Ni3SeS (P3)

This crystal was modelled from Ni3S2 (R32) by making a 3 + 3 superlattice of S and Se (0001) planes.

How was it computed?
The geometry is from PBEsol (VASP, 450 eV cutoff) under symmetry constraints. Values from the machine-learned potential PET-OMat-S follow a separate relaxation.

Computing times, on virtual CPUs of a shared server
Method | k-points | One run
PBEsol (VASP) | 7×7×5 | 4.1 min on 2 CPUs
PET-OMat-S | n/a | under 1 s on 1 CPU
One run is the wall time to compute the 15-atom cell from scratch, at fixed geometry with those k-points, plus any analysis of its bands, orbitals and charges, which differs between methods.

The density of states is a broadened average over interpolated bands, and can be 20% or more from the value at the Fermi level itself. The properties listed below are for a state with no moment on Ni. The formation energy's elemental references include the S8 molecule. The k-mesh alone can make changes of about 3% in the density of states, so its trend here is hardly resolved.

Where are the atoms?
data_Ni3SeS
_symmetry_space_group_name_H-M 'P3'
_symmetry_Int_Tables_number 143
_cell_length_a 5.798
_cell_length_b 5.798
_cell_length_c 7.055
_cell_angle_alpha 90
_cell_angle_beta 90
_cell_angle_gamma 120
loop_
_atom_site_label
_atom_site_fract_x
_atom_site_fract_y
_atom_site_fract_z
Se1 0 0 0.2342
S1 0.3333 0.6667 0.9219
Se2 0.6667 0.3333 0.575
S2 0.6667 0.3333 0.0745
S3 0 0 0.7502
Se3 0.3333 0.6667 0.4293
Ni1 0.0752 0.6522 0.164
Ni2 0.4079 0.3318 0.8368
Ni3 0.2435 0.2446 0.5041

What does the calculation predict?
Formation energy (eV/atom): PBEsol gives −0.381, PET-OMat-S gives −0.298
Volume per atom (Å³): PBEsol gives 13.69, PET-OMat-S gives 14.28
Bulk modulus (GPa): PET-OMat-S gives 116
Density of states within 0.4 eV of E_F (states/eV per atom): PBEsol gives 0.47

It has no band gap in PBEsol, and the states at the Fermi level are mainly Ni d.

What is known of its stability?
At 0 K, PET-OMat-S finds no imaginary vibration in a supercell of 60 atoms.